Relaxed structures: Sb3AsSe6

Sheets with different numbers of (100) layers were taken from layered Sb3AsSe6, stacked as in the bulk. Indices refer to the conventional cell of the ordered crystal (P21/m). Each sheet stands free in vacuum, and its atoms and in-plane lattice relaxed.

A sheet of Sb3AsSe6 (P21/m), 1 layer, unstable to distortion according to a learned potential, relaxed in HSE06+D3 (VASP):
20
Lattice="11.9018 0 0 0 3.8088 0 0 0 23.6854" pbc="T T F"
Sb 8.209 0.952 6.509
Se 0.409 0.952 6.589
Se 6.439 2.857 6.713
As 0.451 2.857 8.189
Se 2.829 2.857 8.58
Se 9.158 0.952 8.914
Sb 7.435 2.857 10.102
Sb 2.99 0.952 10.653
Se 0.436 0.952 10.866
Se 6.132 0.952 11.758
Se 9.267 2.857 11.927
Se 3.061 2.857 12.819
Sb 0.507 2.857 13.033
Sb 7.964 0.952 13.584
Se 6.241 2.857 14.772
Se 0.668 0.952 15.106
As 3.046 0.952 15.496
Se 8.96 0.952 16.972
Se 3.088 2.857 17.096
Sb 7.19 2.857 17.176

A sheet of Sb3AsSe6 (P21/m), 1 layer, unstable to distortion according to a learned potential, relaxed in rVV10 (our DFT code):
20
Lattice="11.8761 0 0 0 3.9135 0 0 0 23.6854" pbc="T T F"
Sb 8.282 0.978 6.446
Se 0.357 0.978 6.505
Se 6.462 2.935 6.701
As 0.457 2.935 8.148
Se 2.924 2.935 8.492
Se 9.27 0.978 8.899
Sb 7.447 2.935 10.047
Sb 3.013 0.978 10.625
Se 0.378 0.978 10.823
Se 6.077 0.978 11.695
Se 9.289 2.935 11.99
Se 3.112 2.935 12.862
Sb 0.476 2.935 13.06
Sb 7.918 0.978 13.639
Se 6.096 2.935 14.787
Se 0.566 0.978 15.193
As 3.032 0.978 15.537
Se 8.904 0.978 16.984
Se 3.132 2.935 17.181
Sb 7.083 2.935 17.239

A sheet of Sb3AsSe6 (P21/m), 1 layer, unstable to distortion according to a learned potential, relaxed in r2SCAN+D3(BJ) (our DFT code):
20
Lattice="11.7286 0 0 0 3.8185 0 0 0 23.6854" pbc="T T F"
Sb 7.986 0.955 6.452
Se 0.304 0.955 6.582
Se 6.208 2.864 6.654
As 0.357 2.864 8.189
Se 2.758 2.864 8.543
Se 8.928 0.955 8.868
Sb 7.204 2.864 10.098
Sb 2.963 0.955 10.626
Se 0.401 0.955 10.881
Se 6.034 0.955 11.845
Se 9.141 2.864 11.841
Se 3.045 2.864 12.804
Sb 0.484 2.864 13.06
Sb 7.971 0.955 13.587
Se 6.247 2.864 14.818
Se 0.688 0.955 15.142
As 3.089 0.955 15.496
Se 8.967 0.955 17.032
Se 3.142 2.864 17.104
Sb 7.189 2.864 17.234

A sheet of Sb3AsSe6 (P21/m), 2 layers, relaxed in HSE06+D3 (VASP):
40
Lattice="12.4783 0 0 0 3.8629 0 0 0 35.3071" pbc="T T F"
Sb 8.988 0.966 6.566
Se 7.215 2.897 6.596
Se 0.727 0.966 6.836
As 0.627 2.897 8.412
Se 9.713 0.966 9.036
Se 2.97 2.897 9.025
Sb 7.836 2.897 9.97
Se 0.263 0.966 10.953
Sb 2.86 0.966 11.067
Se 6.1 0.966 11.13
Se 9.297 2.897 12.122
Sb 0.071 2.897 13.043
Sb 7.563 0.966 13.347
Se 2.641 2.897 13.267
Se 5.937 2.897 14.638
Se 0.013 0.966 15.125
As 2.323 0.966 15.727
Se 9.177 0.966 15.947
Sb 7.531 2.897 16.716
Se 2.134 2.897 17.352
Se 5.199 0.966 17.955
Sb 12.28 0.966 18.591
Se 10.634 2.897 19.36
As 5.01 2.897 19.58
Se 7.32 2.897 20.182
Se 1.396 0.966 20.669
Se 4.693 0.966 22.04
Sb 12.248 2.897 21.96
Sb 7.262 0.966 22.264
Se 10.515 0.966 23.185
Se 1.233 2.897 24.177
Sb 4.473 2.897 24.24
Se 7.07 2.897 24.354
Sb 11.976 0.966 25.337
Se 4.363 0.966 26.282
Se 10.098 2.897 26.271
As 6.706 0.966 26.896
Se 6.606 2.897 28.471
Se 0.119 0.966 28.712
Sb 10.824 2.897 28.741

A sheet of Sb3AsSe6 (P21/m), 2 layers, relaxed in rVV10 (our DFT code):
40
Lattice="12.4011 0 0 0 3.975 0 0 0 35.3071" pbc="T T F"
Se 1.103 0.994 6.537
Sb 8.719 0.994 6.706
Se 6.94 2.981 7.171
As 1.029 2.981 8.133
Se 3.458 2.981 8.802
Se 10.041 0.994 8.958
Sb 8.192 2.981 10.153
Se 0.53 0.994 10.625
Sb 3.234 0.994 10.87
Se 6.319 0.994 11.031
Se 9.507 2.981 12.565
Sb 0.31 2.981 12.735
Se 2.976 2.981 13.144
Sb 7.619 0.994 13.585
Se 0.039 0.994 14.853
Se 5.912 2.981 14.885
As 2.397 0.994 15.537
Se 9.224 0.994 16.075
Sb 7.554 2.981 17.01
Se 2.164 2.981 17.241
Se 5.124 0.994 18.066
Sb 12.134 0.994 18.297
Se 10.465 2.981 19.232
As 4.891 2.981 19.77
Se 1.375 0.994 20.422
Se 7.249 2.981 20.454
Sb 12.07 2.981 21.723
Se 4.312 0.994 22.163
Sb 6.977 0.994 22.572
Se 10.182 0.994 22.742
Se 0.969 2.981 24.276
Sb 4.054 2.981 24.437
Se 6.758 2.981 24.682
Sb 11.497 0.994 25.154
Se 9.648 2.981 26.349
Se 3.829 0.994 26.505
As 6.259 0.994 27.174
Se 0.347 0.994 28.136
Sb 10.97 2.981 28.601
Se 6.185 2.981 28.77

A sheet of Sb3AsSe6 (P21/m), 2 layers, relaxed in r2SCAN+D3(BJ) (our DFT code):
40
Lattice="12.4291 0 0 0 3.8779 0 0 0 35.3071" pbc="T T F"
Sb 9.001 0.969 6.557
Se 7.22 2.908 6.571
Se 0.644 0.969 6.813
As 0.589 2.908 8.396
Se 9.695 0.969 9.048
Se 2.959 2.908 8.967
Sb 7.796 2.908 9.97
Se 0.245 0.969 10.94
Sb 2.862 0.969 11.029
Se 6.054 0.969 11.141
Se 9.265 2.908 12.139
Sb 0.089 2.908 13.032
Se 2.676 2.908 13.238
Sb 7.531 0.969 13.374
Se 5.905 2.908 14.705
Se 0.048 0.969 15.118
As 2.361 0.969 15.741
Se 9.195 0.969 15.94
Sb 7.55 2.908 16.754
Se 2.136 2.908 17.379
Se 5.168 0.969 17.928
Sb 12.183 0.969 18.553
Se 10.539 2.908 19.367
As 4.943 2.908 19.566
Se 7.256 2.908 20.189
Se 1.4 0.969 20.602
Sb 12.202 2.908 21.933
Se 4.628 0.969 22.069
Sb 7.216 0.969 22.275
Se 10.469 0.969 23.168
Se 1.25 2.908 24.166
Sb 4.443 2.908 24.278
Se 7.059 2.908 24.367
Sb 11.938 0.969 25.337
Se 4.345 0.969 26.34
Se 10.038 2.908 26.259
As 6.715 0.969 26.911
Se 6.66 2.908 28.494
Se 0.085 0.969 28.736
Sb 10.733 2.908 28.75
